Relaxed structures: KNaS

In KNaS, a fraction x of the K atoms was replaced by Rb. Every composition used one cell of 12 atoms with 4 of these sites, and the atoms and the lattice relaxed.

KNaS (P4/nmm), relaxed in AM05 (VASP):
{"group": "P4/nmm", "origin": 2, "cell": {"a": 4.584, "c": 7.443}, "sites": [["K", "2c", 0.25, 0.25, 0.6445], ["Na", "2a", 0.25, 0.75, 0], ["S", "2c", 0.25, 0.25, 0.2184]]}

KNaS (P4/nmm), relaxed in r2SCAN+D3(BJ)-ATM (our DFT code):
{"group": "P4/nmm", "origin": 2, "cell": {"a": 4.533, "c": 7.357}, "sites": [["K", "2c", 0.25, 0.25, 0.6458], ["Na", "2a", 0.25, 0.75, 0], ["S", "2c", 0.25, 0.25, 0.2178]]}

KNaS (P4/nmm), relaxed in MS0 (VASP):
{"group": "P4/nmm", "origin": 2, "cell": {"a": 4.549, "c": 7.398}, "sites": [["K", "2c", 0.25, 0.25, 0.6461], ["Na", "2a", 0.25, 0.75, 0], ["S", "2c", 0.25, 0.25, 0.2159]]}

KNaS (P4/nmm), relaxed in vdW-DF (SIESTA):
{"group": "P4/nmm", "origin": 2, "cell": {"a": 4.669, "c": 7.563}, "sites": [["K", "2c", 0.25, 0.25, 0.6449], ["Na", "2a", 0.25, 0.75, 0], ["S", "2c", 0.25, 0.25, 0.2178]]}

RbK3Na4S4 (I4mm), relaxed in PBEsol (our DFT code):
{"group": "I4mm", "cell": {"a": 6.46, "c": 14.86}, "sites": [["K", "2a", 0, 0, 0.4259], ["K", "4b", 0, 0.5, 0.0727], ["Na", "8c", 0.2494, 0.2494, 0.7499], ["Rb", "2a", 0, 0, 0.9286], ["S", "2a", 0, 0, 0.1444], ["S", "2a", 0, 0, 0.6393], ["S", "4b", 0, 0.5, 0.3584]]}

RbK3Na4S4 (I4mm), relaxed in AM05 (VASP):
{"group": "I4mm", "cell": {"a": 6.53, "c": 14.962}, "sites": [["K", "2a", 0, 0, 0.4259], ["K", "4b", 0, 0.5, 0.0728], ["Na", "8c", 0.2496, 0.2496, 0.7499], ["Rb", "2a", 0, 0, 0.9283], ["S", "2a", 0, 0, 0.1449], ["S", "2a", 0, 0, 0.6399], ["S", "4b", 0, 0.5, 0.3578]]}

RbK3Na4S4 (I4mm), relaxed in MS0 (VASP):
{"group": "I4mm", "cell": {"a": 6.49, "c": 14.867}, "sites": [["K", "2a", 0, 0, 0.4214], ["K", "4b", 0, 0.5, 0.0737], ["Na", "8c", 0.2443, 0.2443, 0.7499], ["Rb", "2a", 0, 0, 0.9311], ["S", "2a", 0, 0, 0.1489], ["S", "2a", 0, 0, 0.639], ["S", "4b", 0, 0.5, 0.3563]]}

RbKNa2S2 (P4mm), relaxed in r2SCAN (our DFT code):
{"group": "P4mm", "cell": {"a": 4.642, "c": 7.479}, "sites": [["K", "1a", 0, 0, 0.6481], ["Na", "2c", 0, 0.5, 0.9996], ["Rb", "1b", 0.5, 0.5, 0.3521], ["S", "1a", 0, 0, 0.2106], ["S", "1b", 0.5, 0.5, 0.79]]}

RbKNa2S2 (P4mm), relaxed in AM05 (VASP):
{"group": "P4mm", "cell": {"a": 4.648, "c": 7.524}, "sites": [["K", "1a", 0, 0, 0.6471], ["Na", "2c", 0, 0.5, 0.9996], ["Rb", "1b", 0.5, 0.5, 0.3531], ["S", "1a", 0, 0, 0.2128], ["S", "1b", 0.5, 0.5, 0.7878]]}

RbKNa2S2 (P4mm), relaxed in r2SCAN+D3(BJ)-ATM (our DFT code):
{"group": "P4mm", "cell": {"a": 4.604, "c": 7.434}, "sites": [["K", "1a", 0, 0, 0.6477], ["Na", "2c", 0, 0.5, 0.9996], ["Rb", "1b", 0.5, 0.5, 0.3524], ["S", "1a", 0, 0, 0.2115], ["S", "1b", 0.5, 0.5, 0.7891]]}

RbKNa2S2 (P4mm), relaxed in MS0 (VASP):
{"group": "P4mm", "cell": {"a": 4.629, "c": 7.472}, "sites": [["K", "1a", 0, 0, 0.6492], ["Na", "2c", 0, 0.5, 0.9992], ["Rb", "1b", 0.5, 0.5, 0.3522], ["S", "1a", 0, 0, 0.2091], ["S", "1b", 0.5, 0.5, 0.7909]]}

RbKNa2S2 (P4mm), relaxed in vdW-DF (SIESTA):
{"group": "P4mm", "cell": {"a": 4.74, "c": 7.65}, "sites": [["K", "1a", 0, 0, 0.6475], ["Na", "2c", 0, 0.5, 0.9995], ["Rb", "1b", 0.5, 0.5, 0.3529], ["S", "1a", 0, 0, 0.2119], ["S", "1b", 0.5, 0.5, 0.7887]]}

Rb3KNa4S4 (I4mm), relaxed in PBEsol (our DFT code):
{"group": "I4mm", "cell": {"a": 6.541, "c": 15.008}, "sites": [["K", "2a", 0, 0, 0.5753], ["Na", "8c", 0.2495, 0.2495, 0.2499], ["Rb", "2a", 0, 0, 0.0723], ["Rb", "4b", 0, 0.5, 0.4263], ["S", "2a", 0, 0, 0.3579], ["S", "2a", 0, 0, 0.8532], ["S", "4b", 0, 0.5, 0.1445]]}

Rb3KNa4S4 (I4mm), relaxed in AM05 (VASP):
{"group": "I4mm", "cell": {"a": 6.612, "c": 15.126}, "sites": [["K", "2a", 0, 0, 0.5756], ["Na", "8c", 0.2496, 0.2496, 0.2499], ["Rb", "2a", 0, 0, 0.0727], ["Rb", "4b", 0, 0.5, 0.4261], ["S", "2a", 0, 0, 0.3572], ["S", "2a", 0, 0, 0.8527], ["S", "4b", 0, 0.5, 0.1451]]}

Rb3KNa4S4 (I4mm), relaxed in MS0 (VASP):
{"group": "I4mm", "cell": {"a": 6.595, "c": 14.989}, "sites": [["K", "2a", 0, 0, 0.5798], ["Na", "8c", 0.2454, 0.2454, 0.2499], ["Rb", "2a", 0, 0, 0.0705], ["Rb", "4b", 0, 0.5, 0.4254], ["S", "2a", 0, 0, 0.357], ["S", "2a", 0, 0, 0.8487], ["S", "4b", 0, 0.5, 0.1468]]}

RbNaS (P4/nmm), relaxed in AM05 (VASP):
{"group": "P4/nmm", "origin": 2, "cell": {"a": 4.701, "c": 7.605}, "sites": [["Na", "2a", 0.25, 0.75, 0], ["Rb", "2c", 0.25, 0.25, 0.6491], ["S", "2c", 0.25, 0.25, 0.2073]]}

RbNaS (P4/nmm), relaxed in r2SCAN+D3(BJ)-ATM (our DFT code):
{"group": "P4/nmm", "origin": 2, "cell": {"a": 4.66, "c": 7.516}, "sites": [["Na", "2a", 0.25, 0.75, 0], ["Rb", "2c", 0.25, 0.25, 0.649], ["S", "2c", 0.25, 0.25, 0.2056]]}

RbNaS (P4/nmm), relaxed in MS0 (VASP):
{"group": "P4/nmm", "origin": 2, "cell": {"a": 4.714, "c": 7.516}, "sites": [["Na", "2a", 0.25, 0.75, 0], ["Rb", "2c", 0.25, 0.25, 0.6508], ["S", "2c", 0.25, 0.25, 0.203]]}

RbNaS (P4/nmm), relaxed in vdW-DF (SIESTA):
{"group": "P4/nmm", "origin": 2, "cell": {"a": 4.797, "c": 7.743}, "sites": [["Na", "2a", 0.25, 0.75, 0], ["Rb", "2c", 0.25, 0.25, 0.649], ["S", "2c", 0.25, 0.25, 0.2064]]}
